Relaxed structures: Fe2Pt2PdNi3

In Fe2Pt2PdNi3, a fraction x of the Ni atoms was replaced by Mn. Every composition used one cell of 16 atoms with 6 of these sites, and the atoms and the lattice relaxed.

Fe2Pt2PdNi3 (C2/m), spin-polarized, relaxed in PBEsol:
{"group": "C2/m", "cell": {"a": 7.454, "b": 7.212, "c": 5.269, "beta": 134.72}, "sites": [["Fe", "4f", 0.25, 0.25, 0.5], ["Ni", "2d", 0, 0.5, 0.5], ["Ni", "4e", 0.25, 0.25, 0], ["Pd", "2a", 0, 0, 0], ["Pt", "2b", 0, 0.5, 0], ["Pt", "2c", 0, 0, 0.5]]}

Fe2Pt2PdNi3 (C2/m), spin-polarized, relaxed in r2SCAN:
{"group": "C2/m", "cell": {"a": 7.529, "b": 7.245, "c": 5.318, "beta": 134.71}, "sites": [["Fe", "4f", 0.25, 0.25, 0.5], ["Ni", "2d", 0, 0.5, 0.5], ["Ni", "4e", 0.25, 0.25, 0], ["Pd", "2a", 0, 0, 0], ["Pt", "2b", 0, 0.5, 0], ["Pt", "2c", 0, 0, 0.5]]}

Fe4Pt4Pd2MnNi5 (P2/m), spin-polarized, relaxed in r2SCAN:
{"group": "P2/m", "cell": {"a": 5.349, "b": 7.299, "c": 5.374, "beta": 90.44}, "sites": [["Fe", "4o", 0.2616, 0.2569, 0.2395], ["Mn", "1c", 0, 0, 0.5], ["Ni", "1e", 0.5, 0.5, 0], ["Ni", "4o", 0.2496, 0.2526, 0.7509], ["Pd", "1a", 0, 0, 0], ["Pd", "1h", 0.5, 0.5, 0.5], ["Pt", "1b", 0, 0.5, 0], ["Pt", "1d", 0.5, 0, 0], ["Pt", "1f", 0, 0.5, 0.5], ["Pt", "1g", 0.5, 0, 0.5]]}

Fe2Pt2PdMn2Ni (C2/m), spin-polarized, relaxed in PBEsol:
{"group": "C2/m", "cell": {"a": 7.522, "b": 7.307, "c": 5.335, "beta": 134.79}, "sites": [["Fe", "4f", 0.25, 0.25, 0.5], ["Mn", "4e", 0.25, 0.25, 0], ["Ni", "2d", 0, 0.5, 0.5], ["Pd", "2a", 0, 0, 0], ["Pt", "2b", 0, 0.5, 0], ["Pt", "2c", 0, 0, 0.5]]}

Fe4Pt4Pd2Mn5Ni (P2/m), spin-polarized, not the ground state, relaxed in r2SCAN (doubtful: it relaxed to a cell whose proportions differ from the given one's by over 8%):
{"group": "P2/m", "cell": {"a": 5.615, "b": 7.173, "c": 5.641, "beta": 90.5}, "sites": [["Fe", "4o", 0.2531, 0.255, 0.7534], ["Mn", "1c", 0, 0, 0.5], ["Mn", "4o", 0.2566, 0.2572, 0.2427], ["Ni", "1e", 0.5, 0.5, 0], ["Pd", "1a", 0, 0, 0], ["Pd", "1h", 0.5, 0.5, 0.5], ["Pt", "1b", 0, 0.5, 0], ["Pt", "1d", 0.5, 0, 0], ["Pt", "1f", 0, 0.5, 0.5], ["Pt", "1g", 0.5, 0, 0.5]]}

Fe2Pt2PdMn3 (C2/m), spin-polarized, relaxed in PBEsol:
{"group": "C2/m", "cell": {"a": 7.363, "b": 7.469, "c": 5.338, "beta": 133.4}, "sites": [["Fe", "4f", 0.25, 0.25, 0.5], ["Mn", "2d", 0, 0.5, 0.5], ["Mn", "4e", 0.25, 0.25, 0], ["Pd", "2a", 0, 0, 0], ["Pt", "2b", 0, 0.5, 0], ["Pt", "2c", 0, 0, 0.5]]}

Fe2Pt2PdMn3 (C2/m), spin-polarized, relaxed in r2SCAN (doubtful: it relaxed to a cell whose proportions differ from the given one's by over 8%):
{"group": "C2/m", "cell": {"a": 7.852, "b": 7.261, "c": 5.631, "beta": 133.88}, "sites": [["Fe", "4f", 0.25, 0.25, 0.5], ["Mn", "2d", 0, 0.5, 0.5], ["Mn", "4e", 0.25, 0.25, 0], ["Pd", "2a", 0, 0, 0], ["Pt", "2b", 0, 0.5, 0], ["Pt", "2c", 0, 0, 0.5]]}
